Computed properties of Cs2CdHgBr6 (P-3m1)

Cs2CdHgBr6 was modelled from CsCdBr3 (P63mc) by replacing 50% of the Cd by Hg in an ordered pattern.

We optimised the atoms and lattice with plane-wave PBEsol in GPAW, keeping the symmetry. We then ran the hybrid r2SCAN0 (VASP) and r2SCAN (Quantum ESPRESSO) on the result. For comparison we relaxed it with the machine-learned potential PET-MAD-S 1.6.

Computing times, on virtual CPUs of a shared server
Method | k-points | One run
PBEsol (GPAW) | 4×4×4 | 2.8 min on 4 CPUs
r2SCAN (Quantum ESPRESSO) | 4×4×4 | not given
r2SCAN0 (VASP) | 2×2×2 | not given
PET-MAD-S 1.6 | n/a | under 1 s on 1 CPU
One run is the wall time to compute the 10-atom cell from scratch, at fixed geometry with those k-points, plus any analysis of its bands, orbitals and charges, which differs between methods.

A machine-learned potential finds that this structure, once disturbed, distorts and gains at least 6 meV per atom. Spin-orbit coupling is left out of the properties listed below, though the crystal holds Hg. The formation energy's elemental references include the Br2 molecule.

Property | Method and value
Band gap (eV) | PBEsol gives 1.93, r2SCAN0 gives 4.00, r2SCAN gives 2.19
Formation energy (eV/atom) | PBEsol gives −1.294, PET-MAD-S 1.6 gives −1.461
Volume per atom (Å³) | PBEsol gives 34.13, PET-MAD-S 1.6 gives 35.53
Harmonic-mean electron mass (m_e) | PBEsol gives 0.437

In PBEsol the gap is direct; the valence edge is mainly Br p; the conduction edge is mainly Hg s and Br p.

At 0 K, PET-MAD-S 1.6 finds almost no stiffness against one strain.

{"space_group": "P-3m1 (No. 164)", "abc_angstrom": [7.632, 7.632, 6.767], "angles": [90, 90, 120], "sites": [["Br", "6i", 0.3357, 0.1679, 0.2551], ["Hg", "1a", 0, 0, 0], ["Cd", "1b", 0, 0, 0.5], ["Cs", "2d", 0.3333, 0.6667, 0.2494]]}